Computed properties of HfTiPt3 (Cmcm)

HfTiPt3 was modelled from Hf2Pt3 (I4/mmm) by replacing 50% of the Hf by Ti in an ordered pattern.

VASP relaxed the cell in r2SCAN, with PBE PAW potentials (Ti_sv, Hf_pv, Pt), a 450 eV cutoff, Gaussian smearing of 0.1 eV. That geometry also served for optPBE-vdW (VASP). A copy was also relaxed with PBEsol (VASP) and the machine-learned potential MACE-MPA-0.

Computing times, on virtual CPUs of a shared Intel Xeon server
Method | k-points | One run
r2SCAN (VASP) | 6×7×7 | not given
r2SCAN (GPAW) | 6×7×7 | 5.9 min on 8 CPUs
PBEsol (VASP) | 6×7×7 | not given
optPBE-vdW (VASP) | 6×7×7 | not given
SCAN (VASP) | 6×7×7 | not given
MACE-MPA-0 | n/a | under 1 s on 1 CPU
PBEsol+DMFT (w2dynamics) | 8×8×8 | not given
One run is the wall time to compute the 10-atom cell from scratch, at fixed geometry with those k-points, plus any analysis of its bands, orbitals and charges, which differs between methods. DMFT's k-points and times are for primitive cells, which can have fewer atoms, and one run covers its bands and all the iterations of its loop.

optPBE-vdW is a nonlocal van der Waals functional whose exchange was fitted to molecular dimers. The density of states is a broadened average over interpolated bands, and can be 20% or more from the value at the Fermi level itself.

data_HfTiPt3
_symmetry_space_group_name_H-M 'Cmcm'
_symmetry_Int_Tables_number 63
_cell_length_a 4.789
_cell_length_b 14.482
_cell_length_c 4.804
_cell_angle_alpha 90
_cell_angle_beta 90
_cell_angle_gamma 90
loop_
_atom_site_label
_atom_site_fract_x
_atom_site_fract_y
_atom_site_fract_z
Ti1 0 0.1356 0.25
Hf1 0 0.3566 0.25
Pt1 0 0.2482 0.75
Pt2 0 0.0536 0.75
Pt3 0 0.5584 0.25

At 0 K, MACE-MPA-0 finds it unstable, with imaginary vibration at the zone centre (down to 49i cm⁻¹). Its r2SCAN energy of mixing from Hf2Pt3 and Ti2Pt3 in the I4/mmm structure is +8 meV/atom.

Property | Method and value
Formation energy (eV/atom) | r2SCAN gives −1.098, PBEsol gives −1.005, MACE-MPA-0 gives −1.015
Volume per atom (Å³) | r2SCAN gives 16.66, PBEsol gives 16.33, MACE-MPA-0 gives 16.98
Density of states within 0.4 eV of E_F (states/eV per atom) | r2SCAN gives 0.54, PBEsol gives 0.60, optPBE-vdW gives 0.62

It has no band gap in r2SCAN, and the states at the Fermi level are mainly Pt d and Ti d. Dynamical mean-field theory (PBEsol+DMFT in w2dynamics; U = 3.7 eV and J = 0.57 eV on Ti d) describes the paramagnet at 600 K. Such results depend on U and J. The paramagnet is a Fermi liquid. It has a mass enhancement of 1.1 and no large unscreened d moment.